NaScTi2O6 (P4/mmm)

This crystal was built from NaLaTi2O6 (Cm; itself made from BaTiO3 by substitution) by replacing La by Sc.

VASP relaxed the cell in PBEsol, with PBE PAW potentials (O, Na_pv, Sc_sv, Ti_sv), a 520 eV cutoff, Gaussian smearing of 0.02 eV, at least 30 steps in each loop of a response to a field. That geometry also served for the hybrid HSE06 (VASP). A copy was also relaxed with the machine-learned potential SevenNet-l3i5.

Computing times, on virtual CPUs of a shared server
Method | k-points | One run
PBEsol (VASP) | 6×6×3 | 94 s on 1 CPU
r2SCAN+rVV10 (VASP) | 6×6×3 | 4.3 min on 1 CPU
HSE06 (VASP) | 3×3×2 | 6.2 min on 1 CPU
SevenNet-l3i5 | n/a | 1.1 s on 1 CPU
One run is the wall time to compute the 10-atom cell from scratch, at fixed geometry with those k-points, plus any analysis of its bands, orbitals and charges, which differs between methods.

A machine-learned potential finds that this structure, once disturbed, distorts and gains at least 217 meV per atom. The HSE06 k-mesh misses a band edge, which was reached by a step of 0.27 eV along the PBEsol bands.

The crystal is tetragonal (P4/mmm). Its primitive cell in POSCAR format:
NaScTi2O6
1.0
2.6815 0 2.6815
2.6815 0 -2.6815
0 7.6142 0
O Na Ti Sc
6 1 2 1
Direct
0.0058 0.5058 0.2827
0.5058 0.0058 0.2827
0.5058 0.5058 0.4971
0.0058 0.5058 0.7115
0.5058 0.0058 0.7115
0.5058 0.5058 0.9971
0.0058 0.0058 0.9971
0.5058 0.5058 0.2473
0.5058 0.5058 0.7469
0.0058 0.0058 0.4971

At 0 K, PBEsol finds it unstable, with imaginary vibration at the zone centre (down to 266i cm⁻¹).

Property | PBEsol | HSE06 | SevenNet-l3i5
Band gap (eV) | 1.40 | 2.89 | n/a
Formation energy (eV/atom) | −2.897 | n/a | −2.771
Volume per atom (Å³) | 10.95 | n/a | 11.38
Highest TO phonon at Γ (cm⁻¹) | 838 | n/a | 858

In PBEsol the gap is indirect; the valence edge is mainly O p; the conduction edge is mainly Ti d and Sc d.